Relaxed structures: W4Se3Te5

In W4Se3Te5, every W atom was replaced by Nb, Mo or Re. Each began in the structure of W4Se3Te5, and the atoms and the lattice relaxed within its symmetry.

Re4Se3Te5 (P3m1), held on the lattice of W4Se3Te5, relaxed in rev-vdW-DF2 (VASP):
{"group": "P3m1", "cell": {"a": 3.446, "c": 27.426}, "sites": [["Re", "1b", "1/3", "2/3", 0.1216], ["Re", "1b", "1/3", "2/3", 0.63], ["Re", "1c", "2/3", "1/3", 0.3846], ["Re", "1c", "2/3", "1/3", 0.8755], ["Se", "1b", "1/3", "2/3", 0.4412], ["Se", "1b", "1/3", "2/3", 0.932], ["Se", "1c", "2/3", "1/3", 0.6866], ["Te", "1b", "1/3", "2/3", 0.3162], ["Te", "1b", "1/3", "2/3", 0.807], ["Te", "1c", "2/3", "1/3", 0.0546], ["Te", "1c", "2/3", "1/3", 0.1891], ["Te", "1c", "2/3", "1/3", 0.5617]]}
